Relaxed structures: Y7FeI12

In Y7FeI12, one Y atom in 14 (6-fold site) was replaced by Sc, Ti or Zr. All runs used one cell of 40 atoms, in which the atoms and the lattice relaxed.

Y7FeI12 (R-3), spin-polarized, relaxed in r2SCAN:
{"group": "R-3", "cell": {"a": 15.583, "c": 10.803}, "sites": [["Fe", "3b", 0, 0, 0.5], ["I", "18f", 0.0181, 0.5864, 0.1597], ["I", "18f", 0.0499, 0.1776, 0.8364], ["Y", "3a", 0, 0, 0], ["Y", "18f", 0.0428, 0.156, 0.3656]]}

Y7FeI12 (R-3), spin-polarized, relaxed in PBEsol:
{"group": "R-3", "cell": {"a": 15.219, "c": 10.553}, "sites": [["Fe", "3b", 0, 0, 0.5], ["I", "18f", 0.0167, 0.587, 0.1598], ["I", "18f", 0.0506, 0.1818, 0.8383], ["Y", "3a", 0, 0, 0], ["Y", "18f", 0.0431, 0.1568, 0.3616]]}

Y7FeI12 (R-3), spin-polarized, relaxed in HSE06:
{"group": "R-3", "cell": {"a": 15.627, "c": 10.798}, "sites": [["Fe", "3b", 0, 0, 0.5], ["I", "18f", 0.0184, 0.5856, 0.1581], ["I", "18f", 0.0493, 0.1763, 0.8366], ["Y", "3a", 0, 0, 0], ["Y", "18f", 0.0429, 0.157, 0.3643]]}

Sc substituting for Y (6-fold site) in Y7FeI12 (R-3), 1 in 14, spin-polarized, relaxed in r2SCAN:
{"group": "R-3", "cell": {"a": 15.583, "c": 21.372}, "sites": [["Fe", "6c", 0, 0, 0.2489], ["I", "18f", 0.0189, 0.5868, 0.9193], ["I", "18f", 0.0194, 0.5864, 0.4203], ["I", "18f", 0.0496, 0.1758, 0.0792], ["I", "18f", 0.0501, 0.1782, 0.5821], ["Sc", "3a", 0, 0, 0], ["Y", "3b", 0, 0, 0.5], ["Y", "18f", 0.043, 0.1555, 0.8207], ["Y", "18f", 0.0432, 0.1566, 0.3168]]}

Sc substituting for Y (6-fold site) in Y7FeI12 (R-3), 1 in 14, spin-polarized, relaxed in PBEsol:
{"group": "R-3", "cell": {"a": 15.217, "c": 20.988}, "sites": [["Fe", "6c", 0, 0, 0.2497], ["I", "18f", 0.0168, 0.5877, 0.9197], ["I", "18f", 0.0173, 0.5874, 0.4202], ["I", "18f", 0.049, 0.176, 0.0779], ["I", "18f", 0.051, 0.1822, 0.581], ["Sc", "3a", 0, 0, 0], ["Y", "3b", 0, 0, 0.5], ["Y", "18f", 0.0432, 0.1565, 0.8205], ["Y", "18f", 0.0436, 0.1574, 0.3188]]}

Ti substituting for Y (6-fold site) in Y7FeI12 (R-3), 1 in 14, spin-polarized, relaxed in r2SCAN:
{"group": "R-3", "cell": {"a": 15.581, "c": 21.268}, "sites": [["Fe", "6c", 0, 0, 0.2484], ["I", "18f", 0.0193, 0.5873, 0.9192], ["I", "18f", 0.02, 0.5861, 0.42], ["I", "18f", 0.0495, 0.1747, 0.0787], ["I", "18f", 0.0504, 0.1785, 0.5822], ["Ti", "3a", 0, 0, 0], ["Y", "3b", 0, 0, 0.5], ["Y", "18f", 0.0433, 0.1555, 0.8227], ["Y", "18f", 0.0435, 0.1569, 0.3167]]}

Ti substituting for Y (6-fold site) in Y7FeI12 (R-3), 1 in 14, spin-polarized, relaxed in PBEsol:
{"group": "R-3", "cell": {"a": 15.227, "c": 20.776}, "sites": [["Fe", "6c", 0, 0, 0.2491], ["I", "18f", 0.0177, 0.5884, 0.9191], ["I", "18f", 0.0185, 0.5869, 0.4197], ["I", "18f", 0.0494, 0.1756, 0.0762], ["I", "18f", 0.0517, 0.1832, 0.5809], ["Ti", "3a", 0, 0, 0], ["Y", "3b", 0, 0, 0.5], ["Y", "18f", 0.0435, 0.1558, 0.8233], ["Y", "18f", 0.0441, 0.1576, 0.3189]]}

Zr substituting for Y (6-fold site) in Y7FeI12 (R-3), 1 in 14, spin-polarized, relaxed in r2SCAN:
{"group": "R-3", "cell": {"a": 15.595, "c": 21.279}, "sites": [["Fe", "6c", 0, 0, 0.2482], ["I", "18f", 0.0191, 0.587, 0.9191], ["I", "18f", 0.0196, 0.5856, 0.4198], ["I", "18f", 0.0502, 0.1782, 0.5822], ["I", "18f", 0.0504, 0.178, 0.0794], ["Y", "3b", 0, 0, 0.5], ["Y", "18f", 0.0432, 0.1553, 0.8222], ["Y", "18f", 0.0433, 0.1566, 0.3165], ["Zr", "3a", 0, 0, 0]]}

Zr substituting for Y (6-fold site) in Y7FeI12 (R-3), 1 in 14, spin-polarized, relaxed in PBEsol:
{"group": "R-3", "cell": {"a": 15.241, "c": 20.739}, "sites": [["Fe", "6c", 0, 0, 0.2487], ["I", "18f", 0.0178, 0.5879, 0.9189], ["I", "18f", 0.0183, 0.5861, 0.4195], ["I", "18f", 0.0509, 0.1809, 0.0772], ["I", "18f", 0.0516, 0.1833, 0.5808], ["Y", "3b", 0, 0, 0.5], ["Y", "18f", 0.0434, 0.1555, 0.8235], ["Y", "18f", 0.0439, 0.1571, 0.3189], ["Zr", "3a", 0, 0, 0]]}
